Relaxed structures: CaPd2Zn2

One point defect at a time was put into CaPd2Zn2: Zn vacancy (4-fold site); Pd vacancy (4-fold site); B interstitial. The perfect cell has 30 atoms. Its lattice was held, and the atoms relaxed.

A neutral Zn vacancy (4-fold site) in CaPd2Zn2 (I4/mmm), 30-atom cell, relaxed in r2SCAN:
{"group": "C2/m", "cell": {"a": 5.858, "b": 21.561, "c": 9.262, "beta": 108.43}, "sites": [["Ca", "4h", 0, 0.1285, 0.5], ["Ca", "8j", 0.1621, 0.3713, 0.8335], ["Pd", "4g", 0, 0.2507, 0], ["Pd", "4h", 0, 0.4333, 0.5], ["Pd", "8j", 0.1625, 0.0669, 0.8382], ["Pd", "8j", 0.1683, 0.2503, 0.3333], ["Zn", "2b", 0, 0.5, 0], ["Zn", "4h", 0, 0.3172, 0.5], ["Zn", "4i", 0.1666, 0.5, 0.3271], ["Zn", "4i", 0.1697, 0, 0.3267], ["Zn", "8j", 0.1634, 0.1828, 0.8338]]}

A neutral Zn vacancy (4-fold site) in CaPd2Zn2 (I4/mmm), 30-atom cell, relaxed in PBEsol:
{"group": "C2/m", "cell": {"a": 5.795, "b": 21.579, "c": 9.163, "beta": 108.43}, "sites": [["Ca", "4g", 0, 0.3718, 0], ["Ca", "8j", 0.174, 0.129, 0.3332], ["Pd", "4g", 0, 0.0664, 0], ["Pd", "4h", 0, 0.251, 0.5], ["Pd", "8j", 0.1641, 0.2505, 0.8334], ["Pd", "8j", 0.1841, 0.4334, 0.3422], ["Zn", "2d", 0, 0.5, 0.5], ["Zn", "4g", 0, 0.1819, 0], ["Zn", "4i", 0.1503, 0, 0.8236], ["Zn", "4i", 0.1545, 0.5, 0.8275], ["Zn", "8j", 0.1722, 0.3181, 0.3337]]}

A neutral Pd vacancy (4-fold site) in CaPd2Zn2 (I4/mmm), 30-atom cell, relaxed in r2SCAN:
{"group": "F222", "cell": {"a": 5.858, "b": 17.573, "c": 21.561}, "sites": [["Ca", "8h", 0.25, 0.25, 0.1191], ["Ca", "16k", 0.2382, 0.085, 0.6205], ["Pd", "4b", 0, 0, 0.5], ["Pd", "8f", 0, 0.1637, 0.5], ["Pd", "8f", 0, 0.1704, 0], ["Pd", "8h", 0.25, 0.25, 0.6831], ["Pd", "16k", 0.2422, 0.0812, 0.1798], ["Zn", "8g", 0, 0, 0.2516], ["Zn", "8h", 0.25, 0.25, 0.5676], ["Zn", "16k", 0.0064, 0.1663, 0.2509], ["Zn", "16k", 0.2327, 0.0801, 0.0625]]}

A neutral Pd vacancy (4-fold site) in CaPd2Zn2 (I4/mmm), 30-atom cell, relaxed in PBEsol:
{"group": "F222", "cell": {"a": 5.795, "b": 17.385, "c": 21.579}, "sites": [["Ca", "8h", 0.25, 0.25, 0.619], ["Ca", "16k", 0.2351, 0.0854, 0.1208], ["Pd", "4a", 0, 0, 0], ["Pd", "8f", 0, 0.1633, 0], ["Pd", "8f", 0, 0.1714, 0.5], ["Pd", "8h", 0.25, 0.25, 0.1834], ["Pd", "16k", 0.2407, 0.0809, 0.6791], ["Zn", "8g", 0, 0, 0.2481], ["Zn", "8h", 0.25, 0.25, 0.0686], ["Zn", "16k", 0.0072, 0.1658, 0.7511], ["Zn", "16k", 0.2278, 0.079, 0.5624]]}

A neutral B interstitial in CaPd2Zn2 (I4/mmm), 30-atom cell, relaxed in r2SCAN:
{"group": "Fmm2", "cell": {"a": 5.858, "b": 17.573, "c": 21.561}, "sites": [["B", "4a", 0, 0, 0.5646], ["Ca", "4a", 0, 0, 0.2063], ["Ca", "4a", 0, 0, 0.4424], ["Ca", "8c", 0, 0.1675, 0.9588], ["Ca", "8c", 0, 0.1683, 0.7007], ["Pd", "4a", 0, 0, 0.769], ["Pd", "4a", 0, 0, 0.8972], ["Pd", "8b", 0.25, 0.25, 0.0799], ["Pd", "8c", 0, 0.1673, 0.2616], ["Pd", "8c", 0, 0.1696, 0.398], ["Pd", "16e", 0.2494, 0.0829, 0.0791], ["Zn", "4a", 0, 0, 0.0105], ["Zn", "4a", 0, 0, 0.6598], ["Zn", "8b", 0.25, 0.25, 0.3289], ["Zn", "8c", 0, 0.1662, 0.1474], ["Zn", "8c", 0, 0.1664, 0.5123], ["Zn", "16e", 0.2412, 0.0896, 0.8307]]}

A neutral B interstitial in CaPd2Zn2 (I4/mmm), 30-atom cell, relaxed in PBEsol:
{"group": "Fmm2", "cell": {"a": 5.795, "b": 17.385, "c": 21.579}, "sites": [["B", "4a", 0, 0, 0.4359], ["Ca", "4a", 0, 0, 0.5572], ["Ca", "4a", 0, 0, 0.7939], ["Ca", "8c", 0, 0.1674, 0.0415], ["Ca", "8c", 0, 0.168, 0.2988], ["Pd", "4a", 0, 0, 0.1029], ["Pd", "4a", 0, 0, 0.2317], ["Pd", "8b", 0.25, 0.25, 0.4202], ["Pd", "8c", 0, 0.1673, 0.7385], ["Pd", "8c", 0, 0.1697, 0.6018], ["Pd", "16e", 0.2482, 0.0832, 0.9206], ["Zn", "4a", 0, 0, 0.3406], ["Zn", "4a", 0, 0, 0.9903], ["Zn", "8b", 0.25, 0.25, 0.1711], ["Zn", "8c", 0, 0.1661, 0.4883], ["Zn", "8c", 0, 0.1668, 0.8518], ["Zn", "16e", 0.2439, 0.0885, 0.1693]]}
